Relaxed structures from a DFT study of Er on Hf's site in HfO2 (P42/nmc)

They can include metastable forms and reference structures, such as a clean host or a free molecule. Learned potentials proposed many of the starting structures, and made any amorphous part.

A periodic cell (ErHf19O40, net moment 1 μB), relaxed in HSE06:
60
Lattice="3.5764 7.1528 -5.2019 3.5764 7.1528 5.2019 7.1528 -3.5764 -5.2019" pbc="T T T"
O 9.809 2.555 -8.082
O 8.115 4.485 -7.564
Hf 6.327 4.446 -6.555
Hf 9.863 4.508 -6.487
O 6.281 2.688 -5.472
O 9.869 2.734 -5.488
O 9.783 6.268 -5.464
O 13.432 9.811 -5.478
O 6.133 6.185 -5.44
O 8.02 4.484 -4.959
O 7.956 8.013 -4.965
O 8.091 0.921 -4.935
O 4.428 4.395 -4.929
O 11.514 8.046 -4.938
Hf 8.057 -0.889 -3.928
Hf 8.045 2.71 -3.914
Hf 4.445 6.313 -3.875
Hf 8.048 6.259 -3.891
Hf 8.054 9.81 -3.926
Hf 11.634 9.815 -3.921
Hf 4.465 2.595 -3.793
Hf 11.608 6.301 -3.85
O 6.266 -0.806 -2.872
O 6.282 2.653 -2.863
O 9.84 2.678 -2.9
O 9.835 6.135 -2.87
O 6.252 6.223 -2.857
O 6.265 9.889 -2.867
O 9.864 9.925 -2.881
O 2.651 2.643 -2.815
O 4.368 8.017 -2.459
O 8.187 8.048 -2.448
O 8.089 11.685 -2.353
O 4.46 0.938 -2.321
O 8.05 0.916 -2.343
O 4.476 4.416 -2.319
O 8.031 4.435 -2.335
O 11.585 8 -2.329
Hf 6.283 11.707 -1.432
Hf 2.662 0.863 -1.281
Hf 6.273 0.894 -1.311
Hf 2.687 4.474 -1.271
Hf 6.249 4.466 -1.305
Hf 9.839 4.471 -1.319
Er 6.292 8.053 -1.313
Hf 9.836 8.061 -1.274
O 2.639 2.659 -0.255
O 6.188 2.692 -0.262
O 9.871 6.264 -0.277
O 6.241 6.147 -0.161
O 6.424 10.078 -0.147
O 0.877 0.895 0.23
O 8.117 4.443 0.253
O 4.359 4.464 0.281
O 8.091 8.027 0.28
O 4.514 8.133 0.255
Hf 8.064 6.226 1.291
Hf 4.532 6.28 1.286
O 6.318 6.268 2.373
O 4.477 7.973 2.854

A periodic cell (ErHf19O40, charge +1), relaxed in DD-RSH-CAM:
60
Lattice="3.5764 7.1528 -5.2019 3.5764 7.1528 5.2019 7.1528 -3.5764 -5.2019" pbc="T T T"
O 9.677 2.585 -7.974
O 8.039 4.457 -7.517
Hf 6.241 4.359 -6.495
Hf 9.834 4.408 -6.491
O 6.256 6.283 -5.477
O 6.282 2.599 -5.43
O 9.856 2.662 -5.403
O 9.81 6.202 -5.448
O 13.392 9.762 -5.411
O 8.085 8.013 -5.032
O 8.101 0.842 -4.892
O 4.57 4.447 -4.922
O 8.026 4.421 -4.93
O 11.527 7.998 -4.878
O 6.258 6.356 -4.06
Hf 8.041 -0.98 -3.906
Hf 4.581 2.638 -3.929
Hf 8.062 2.621 -3.907
Hf 4.168 6.239 -3.916
Hf 8.344 6.214 -3.926
Hf 7.979 9.73 -3.904
Hf 11.786 6.239 -3.815
Hf 11.508 9.774 -3.85
O 6.297 -0.918 -2.817
O 6.302 2.751 -2.795
O 9.794 2.875 -2.826
O 9.988 6.156 -2.793
O 6.241 9.833 -2.802
O 9.755 9.869 -2.785
O 2.841 2.754 -2.747
O 8.106 7.877 -2.467
O 4.543 0.899 -2.396
O 4.411 7.853 -2.431
O 8.076 0.949 -2.296
O 4.588 4.781 -2.263
O 7.937 4.812 -2.268
O 11.612 7.982 -2.272
O 8.011 11.723 -2.297
Hf 2.795 0.967 -1.364
Hf 6.294 0.842 -1.28
Hf 9.87 4.471 -1.301
Hf 9.809 7.956 -1.288
Hf 6.261 11.585 -1.268
Hf 6.277 4.381 -1.159
Hf 2.726 4.478 -1.235
Er 6.251 8.078 -1.204
O 2.68 2.626 -0.194
O 6.246 2.626 -0.179
O 9.804 6.242 -0.212
O 6.25 6.143 -0.134
O 6.287 9.931 -0.091
O 0.759 0.868 0.214
O 4.412 4.399 0.324
O 8.082 4.384 0.301
O 8.091 8.022 0.269
O 4.453 8.053 0.314
Hf 4.507 6.249 1.349
Hf 8.055 6.197 1.321
O 6.3 6.257 2.445
O 4.58 8.068 2.877

A periodic cell (ErHf19O40, net moment 1 μB), relaxed in DD-RSH-CAM:
60
Lattice="3.5764 7.1528 -5.2019 3.5764 7.1528 5.2019 7.1528 -3.5764 -5.2019" pbc="T T T"
O 9.797 2.53 -8.078
O 8.091 4.497 -7.571
Hf 6.274 4.5 -6.499
Hf 9.805 4.522 -6.479
O 6.35 2.674 -5.54
O 9.782 2.733 -5.51
O 9.839 6.306 -5.491
O 13.533 9.803 -5.476
O 6.21 6.306 -5.444
O 8.089 0.955 -4.963
O 4.598 4.392 -4.954
O 8.028 4.54 -4.97
O 8.033 8.077 -5.011
O 11.554 8.107 -4.97
O 4.432 8.033 -4.519
Hf 8.068 -0.739 -3.865
Hf 4.425 2.625 -3.901
Hf 8.037 2.76 -3.948
Hf 4.456 6.08 -3.865
Hf 8.041 6.322 -3.911
Hf 11.624 6.327 -3.933
Hf 8.064 9.841 -3.924
Hf 11.63 9.849 -3.905
O 6.254 -0.788 -2.879
O 6.252 2.64 -2.922
O 9.816 2.721 -2.904
O 9.837 6.089 -2.915
O 6.259 6.177 -2.857
O 6.299 9.907 -2.86
O 9.848 9.948 -2.913
O 2.651 2.617 -2.848
O 8.18 8.022 -2.476
O 4.485 0.93 -2.388
O 8.08 0.9 -2.354
O 7.993 4.41 -2.359
O 4.353 8.031 -2.414
O 11.568 7.985 -2.371
O 4.441 4.423 -2.344
O 8.068 11.7 -2.333
Hf 9.755 4.444 -1.354
Hf 2.772 0.901 -1.333
Hf 6.28 0.937 -1.349
Hf 2.629 4.486 -1.272
Hf 6.226 4.483 -1.334
Er 6.277 8.036 -1.297
Hf 9.837 8.028 -1.294
Hf 6.291 11.625 -1.322
O 2.559 2.643 -0.261
O 6.209 2.73 -0.295
O 9.948 6.239 -0.302
O 6.259 6.118 -0.15
O 6.252 9.954 -0.165
O 8.171 4.442 0.237
O 8.12 8.021 0.236
O 4.319 4.472 0.268
O 4.436 8.054 0.348
Hf 4.501 6.249 1.348
Hf 8.062 6.224 1.281
O 6.316 6.274 2.364
O 4.487 7.919 3.098

A periodic cell (ErHf19O40, charge -1), relaxed in DD-RSH-CAM:
60
Lattice="3.5764 7.1528 -5.2019 3.5764 7.1528 5.2019 7.1528 -3.5764 -5.2019" pbc="T T T"
O 9.816 2.571 -8.091
O 8.094 4.508 -7.528
Hf 6.285 4.477 -6.48
Hf 9.845 4.478 -6.483
O 6.306 2.664 -5.499
O 9.792 2.697 -5.498
O 6.3 6.283 -5.463
O 9.798 6.267 -5.506
O 13.45 9.789 -5.481
O 8.056 8.069 -4.971
O 8.078 0.886 -4.914
O 4.591 4.47 -4.904
O 8.017 4.476 -4.914
O 11.516 8.064 -4.918
Hf 8.046 -0.928 -3.921
Hf 4.442 2.682 -3.887
Hf 8.049 2.68 -3.901
Hf 4.456 6.259 -3.904
Hf 8.05 6.289 -3.92
Hf 11.629 6.271 -3.899
Hf 8.064 9.829 -3.903
Hf 11.625 9.833 -3.905
O 6.26 -0.769 -2.905
O 6.252 2.648 -2.893
O 9.846 2.716 -2.894
O 9.837 6.135 -2.904
O 6.258 6.208 -2.88
O 6.264 9.884 -2.88
O 9.858 9.945 -2.889
O 2.662 2.691 -2.837
O 4.347 8.048 -2.444
O 8.175 8.045 -2.446
O 4.445 0.932 -2.344
O 8.069 0.943 -2.307
O 4.464 4.432 -2.302
O 8.032 4.421 -2.307
O 11.581 8.008 -2.326
O 8.06 11.662 -2.302
Hf 2.684 0.892 -1.302
Hf 6.254 0.916 -1.33
Hf 9.847 4.444 -1.329
Hf 2.662 4.46 -1.279
Hf 6.252 4.476 -1.323
Er 6.261 8.045 -1.305
Hf 9.831 8.034 -1.282
Hf 6.273 11.613 -1.322
O 2.645 2.654 -0.261
O 6.227 2.724 -0.278
O 9.879 6.246 -0.304
O 6.26 6.133 -0.16
O 6.262 9.956 -0.16
O 0.888 0.868 0.233
O 8.158 4.45 0.284
O 4.352 4.467 0.298
O 4.422 8.048 0.276
O 8.098 8.041 0.275
Hf 8.045 6.242 1.302
Hf 4.503 6.253 1.316
O 6.284 6.25 2.365
O 4.5 8.01 2.859

A periodic cell (ErHf19O40, net moment 1 μB), relaxed in DD-RSH-CAM:
60
Lattice="3.5764 7.1528 -5.2019 3.5764 7.1528 5.2019 7.1528 -3.5764 -5.2019" pbc="T T T"
O 9.809 2.555 -8.088
O 8.115 4.486 -7.561
Hf 6.328 4.448 -6.558
Hf 9.861 4.507 -6.486
O 6.283 2.689 -5.479
O 9.866 2.731 -5.493
O 9.781 6.268 -5.469
O 13.436 9.811 -5.485
O 6.132 6.186 -5.445
O 8.02 4.484 -4.955
O 7.955 8.014 -4.961
O 8.09 0.922 -4.933
O 4.431 4.389 -4.916
O 11.51 8.046 -4.934
Hf 8.055 -0.887 -3.93
Hf 8.042 2.711 -3.915
Hf 4.444 6.322 -3.872
Hf 8.049 6.26 -3.891
Hf 8.056 9.811 -3.927
Hf 11.635 9.813 -3.922
Hf 4.462 2.589 -3.786
Hf 11.61 6.301 -3.85
O 6.265 -0.805 -2.877
O 6.28 2.652 -2.866
O 9.838 2.676 -2.904
O 9.837 6.133 -2.875
O 6.252 6.223 -2.863
O 6.265 9.894 -2.876
O 9.866 9.929 -2.887
O 2.65 2.639 -2.816
O 4.362 8.017 -2.458
O 8.192 8.049 -2.447
O 4.46 0.938 -2.317
O 8.048 0.917 -2.342
O 4.476 4.415 -2.313
O 8.032 4.434 -2.332
O 11.587 7.998 -2.326
O 8.089 11.686 -2.346
Hf 6.279 11.708 -1.436
Hf 2.661 0.862 -1.279
Hf 6.273 0.894 -1.311
Hf 2.687 4.471 -1.273
Hf 6.249 4.464 -1.306
Hf 9.838 4.472 -1.321
Er 6.292 8.059 -1.308
Hf 9.838 8.062 -1.275
O 2.637 2.658 -0.258
O 6.188 2.692 -0.267
O 9.871 6.264 -0.283
O 6.24 6.14 -0.161
O 6.436 10.095 -0.147
O 0.877 0.898 0.234
O 8.119 4.441 0.257
O 4.359 4.463 0.285
O 8.095 8.025 0.288
O 4.507 8.129 0.263
Hf 8.064 6.223 1.291
Hf 4.531 6.277 1.288
O 6.319 6.268 2.369
O 4.476 7.971 2.86
